Relaxed structures: CoAg

Films of CoAg with (11-20) faces were cut to different thicknesses. Each has the bulk's composition, and bare surfaces. The in-plane lattice was held at the bulk's, and all atoms relaxed.

CoAg (P-6m2), spin-polarized, relaxed in LDA (VASP):
{"group": "P-6m2", "cell": {"a": 2.641, "c": 4.392}, "sites": [["Ag", "1d", "1/3", "2/3", 0.5], ["Co", "1a", 0, 0, 0]]}

The (11-20) surface of CoAg (P-6m2), 5.3 Å film, spin-polarized, relaxed in LDA (VASP):
8
Lattice="4.3921 0 0 0 4.5748 0 0 0 16.9619" pbc="T T F"
Ag 2.196 0.871 6.381
Co 0 2.127 7.125
Ag 2.196 3.181 7.742
Co 0 4.496 7.675
Ag 2.196 0.894 9.22
Co 0 2.208 9.287
Co 0 4.414 9.837
Ag 2.196 3.159 10.581

The (11-20) surface of CoAg (P-6m2), 6.6 Å film, spin-polarized, relaxed in LDA (VASP):
10
Lattice="4.3921 0 0 0 4.5748 0 0 0 18.2826" pbc="T T F"
Ag 2.196 0.818 6.335
Co 0 2.039 7.004
Ag 2.196 3.146 7.667
Co 0 4.547 7.946
Ag 2.196 0.875 9.141
Co 0 2.424 9.141
Co 0 4.547 10.337
Ag 2.196 3.146 10.616
Co 0 2.039 11.279
Ag 2.196 0.818 11.948

The (11-20) surface of CoAg (P-6m2), 7.9 Å film, spin-polarized, relaxed in LDA (VASP):
12
Lattice="4.3921 0 0 0 4.5748 0 0 0 19.6032" pbc="T T F"
Ag 2.196 0.832 6.303
Co 0 1.975 7.187
Ag 2.196 3.154 7.617
Co 0 4.44 7.963
Ag 2.196 0.909 9.069
Co 0 2.414 9.337
Co 0 0.127 10.267
Ag 2.196 3.196 10.534
Co 0 2.152 11.641
Ag 2.196 0.867 11.986
Co 0 4.262 12.416
Ag 2.196 3.12 13.3

The (11-20) surface of CoAg (P-6m2), 9.2 Å film, spin-polarized, relaxed in LDA (VASP):
14
Lattice="4.3921 0 0 0 4.5748 0 0 0 20.9239" pbc="T T F"
Ag 2.196 0.824 6.267
Co 0 1.92 7.167
Ag 2.196 3.148 7.57
Co 0 4.423 8.086
Ag 2.196 0.906 9.044
Co 0 2.366 9.312
Co 0 0.108 10.462
Ag 2.196 3.216 10.462
Co 0 2.366 11.612
Ag 2.196 0.906 11.88
Co 0 4.423 12.837
Ag 2.196 3.148 13.353
Co 0 1.92 13.757
Ag 2.196 0.824 14.656
